Relaxed structures: Ni2PCl

In Ni2PCl, every Ni atom was replaced by Cr or Zn. Each began in the structure of Ni2PCl, and the atoms and the lattice relaxed within its symmetry.

Zn2PCl (P-4m2), held on the lattice of Ni2PCl, relaxed in PBE (VASP):
{"group": "P-4m2", "cell": {"a": 3.111, "c": 6.589}, "sites": [["Cl", "1c", 0.5, 0.5, 0.5], ["P", "1b", 0.5, 0.5, 0], ["Zn", "2g", 0, 0.5, 0.763]]}
